Relaxed structures: KAgRuF6

One point defect at a time was put into KAgRuF6: F interstitial; He interstitial. The perfect cell has 27 atoms. Its lattice was held, and the atoms relaxed.

KAgRuF6 (P312), spin-polarized, relaxed in r2SCAN (our DFT code):
{"group": "P312", "cell": {"a": 6.01, "c": 5.02}, "sites": [["Ag", "1d", "1/3", "2/3", 0.5], ["F", "6l", 0.3988, 0.0611, 0.708], ["K", "1a", 0, 0, 0], ["Ru", "1f", "2/3", "1/3", 0.5]]}

KAgRuF6 (P312), spin-polarized, relaxed in PBEsol (our DFT code):
{"group": "P312", "cell": {"a": 5.93, "c": 5.208}, "sites": [["Ag", "1d", "1/3", "2/3", 0.5], ["F", "6l", 0.3982, 0.0606, 0.7045], ["K", "1a", 0, 0, 0], ["Ru", "1f", "2/3", "1/3", 0.5]]}

KAgRuF6 (P312), spin-polarized, relaxed in r2SCAN+rVV10 (our DFT code):
{"group": "P312", "cell": {"a": 6.01, "c": 4.793}, "sites": [["Ag", "1d", "1/3", "2/3", 0.5], ["F", "6l", 0.399, 0.0599, 0.716], ["K", "1a", 0, 0, 0], ["Ru", "1f", "2/3", "1/3", 0.5]]}

KAgRuF6 (P312), spin-polarized, relaxed in LDA (SIESTA):
{"group": "P312", "cell": {"a": 5.899, "c": 4.61}, "sites": [["Ag", "1d", "1/3", "2/3", 0.5], ["F", "6l", 0.3974, 0.0563, 0.7249], ["K", "1a", 0, 0, 0], ["Ru", "1f", "2/3", "1/3", 0.5]]}

A neutral F interstitial in KAgRuF6 (P312), 27-atom cell, spin-polarized, relaxed in r2SCAN (our DFT code):
28
Lattice="6.0102 0 5.0203 -3.0051 5.205 5.0203 -3.0051 -5.205 5.0203" pbc="T T T"
F 2.347 0.555 3.64
F -1.982 0.972 3.598
F -0.867 -2.099 3.909
F -0.769 3.005 5.031
K -0.041 0.248 5.281
F 1.837 2.239 5.849
F 3.777 0.268 6.154
F 1.078 -2.186 6.348
F -1.333 -3.481 6.423
F -3.137 2.972 6.464
F -2.357 0.293 6.756
Ag -0.047 3.548 7.044
Ru 2.951 1.641 7.237
Ru 0.192 -3.38 7.541
Ag 3.215 -1.634 7.541
F 1.59 0.349 7.743
Ru -3.096 1.705 7.845
Ag -2.943 -1.845 8.038
F 2.098 2.986 8.326
F -0.635 -1.848 8.352
F -1.307 2.171 8.399
F 1.669 -3.209 8.735
F -3.135 0.441 9.234
K -5.798 -0.191 9.802
K 0.136 0.058 10.052
F 1.245 -2.248 11.704
F -1.9 0.343 11.751
F 1.115 1.172 12.36

A neutral F interstitial in KAgRuF6 (P312), 27-atom cell, spin-polarized, relaxed in PBEsol (our DFT code):
28
Lattice="5.9303 0 5.2085 -2.9652 5.1358 5.2085 -2.9652 -5.1358 5.2085" pbc="T T T"
F 2.297 0.382 3.667
F -1.765 1.15 3.686
F -0.893 -2.043 3.951
F -0.632 3.039 5.22
K -0.039 0.2 5.393
F 1.747 2.043 6.181
F 3.732 0.218 6.489
F 0.941 -2.067 6.71
F -1.468 -3.368 6.772
F -2.834 3.002 6.754
F -2.229 0.298 7.063
Ag -0.066 3.44 7.294
Ru 2.957 1.631 7.551
Ru 0.114 -3.378 7.824
Ag 3.096 -1.657 7.824
Ru -3.022 1.715 8.097
F 1.713 0.324 8.245
Ag -2.967 -1.808 8.354
F 2.126 3.026 8.586
F -0.665 -1.953 8.832
F -1.265 2.123 8.781
F 1.663 -3.318 8.938
F -3.27 0.461 9.467
K -5.76 -0.164 10.255
K 0.1 0.037 10.428
F -2.006 0.37 12.024
F 1.224 -2.187 12.076
F 1.154 1.291 12.611

A neutral F interstitial in KAgRuF6 (P312), 27-atom cell, spin-polarized, relaxed in r2SCAN+rVV10 (our DFT code):
28
Lattice="6.0101 0 4.7933 -3.0051 5.2049 4.7933 -3.0051 -5.2049 4.7933" pbc="T T T"
F 2.346 0.731 3.554
F -2.236 0.921 3.621
F -0.562 -2.1 3.704
F -0.876 2.944 4.804
K -0.172 0.271 5.175
F 1.843 2.406 5.564
F 3.928 0.532 5.904
F 1.334 -2.297 5.957
F -3.308 2.778 5.987
F -1.181 -3.569 6.053
F -2.708 0.08 6.26
Ag -0.147 3.742 6.723
Ru 2.839 1.703 6.991
Ru 0.31 -3.311 7.2
Ag 3.385 -1.536 7.2
F 1.58 0.247 7.197
Ru -3.098 1.576 7.41
F -1.202 1.852 7.621
Ag -2.825 -2.028 7.678
F -0.55 -1.662 7.718
F 1.739 2.789 8.141
F 1.701 -2.931 8.444
F -2.987 0.362 8.837
K 0.245 0.121 9.597
F -1.697 0.324 11.476
F 1.021 -1.998 11.573
F 1.022 1.215 11.997
K 0.166 -0.315 14.019

A neutral F interstitial in KAgRuF6 (P312), 27-atom cell, spin-polarized, relaxed in LDA (SIESTA):
28
Lattice="5.8989 0 4.6098 -2.9494 5.1086 4.6098 -2.9494 -5.1086 4.6098" pbc="T T T"
F 2.289 0.664 3.437
F -2.127 0.798 3.438
F -0.613 -2.085 3.676
F -0.956 2.834 4.62
K -0.12 0.254 4.928
F 1.758 2.426 5.284
F 3.805 0.481 5.564
F 1.321 -2.228 5.686
F -1.213 -3.488 5.803
F -3.304 2.837 5.802
F -2.609 0.117 6.012
Ag -0.115 3.663 6.448
Ru 2.801 1.665 6.674
Ru 0.304 -3.251 6.925
Ag 3.325 -1.506 6.925
F 1.526 0.252 6.919
Ru -3.039 1.563 7.175
Ag -2.767 -1.961 7.402
F -0.559 -1.606 7.42
F -1.171 1.89 7.418
F 1.763 2.761 7.838
F 1.698 -2.881 8.164
F -2.902 0.28 8.566
K 0.227 0.111 9.23
F 1.069 -1.989 11.042
F -1.653 0.289 11.039
F 0.999 1.166 11.541
K 0.177 -0.261 13.532

A neutral He interstitial in KAgRuF6 (P312), 27-atom cell, spin-polarized, relaxed in r2SCAN (our DFT code):
{"group": "R32", "cell": {"a": 10.41, "c": 15.061}, "sites": [["Ag", "3a", 0, 0, 0], ["Ag", "6c", 0, 0, 0.3103], ["F", "18f", 0.0828, 0.238, 0.9269], ["F", "18f", 0.0873, 0.5117, 0.9269], ["F", "18f", 0.0884, 0.241, 0.6025], ["He", "3b", 0, 0, 0.5], ["K", "9e", 0, 0.6649, 0.5], ["Ru", "9d", 0, 0.3325, 0]]}

A neutral He interstitial in KAgRuF6 (P312), 27-atom cell, spin-polarized, relaxed in PBEsol (our DFT code):
{"group": "R32", "cell": {"a": 10.272, "c": 15.625}, "sites": [["Ag", "3b", 0, 0, 0.5], ["Ag", "6c", 0, 0, 0.1771], ["F", "18f", 0.0832, 0.2376, 0.4296], ["F", "18f", 0.0876, 0.5098, 0.4296], ["F", "18f", 0.0925, 0.2401, 0.1035], ["He", "3a", 0, 0, 0], ["K", "9d", 0, 0.6673, 0], ["Ru", "9e", 0, 0.3319, 0.5]]}

A neutral He interstitial in KAgRuF6 (P312), 27-atom cell, spin-polarized, relaxed in r2SCAN+rVV10 (our DFT code):
{"group": "R32", "cell": {"a": 10.41, "c": 14.38}, "sites": [["Ag", "3a", 0, 0, 0], ["Ag", "6c", 0, 0, 0.3038], ["F", "18f", 0.0811, 0.2358, 0.9236], ["F", "18f", 0.0863, 0.5104, 0.9237], ["F", "18f", 0.09, 0.2398, 0.6024], ["He", "3b", 0, 0, 0.5], ["K", "9e", 0, 0.666, 0.5], ["Ru", "9d", 0, 0.3317, 0]]}
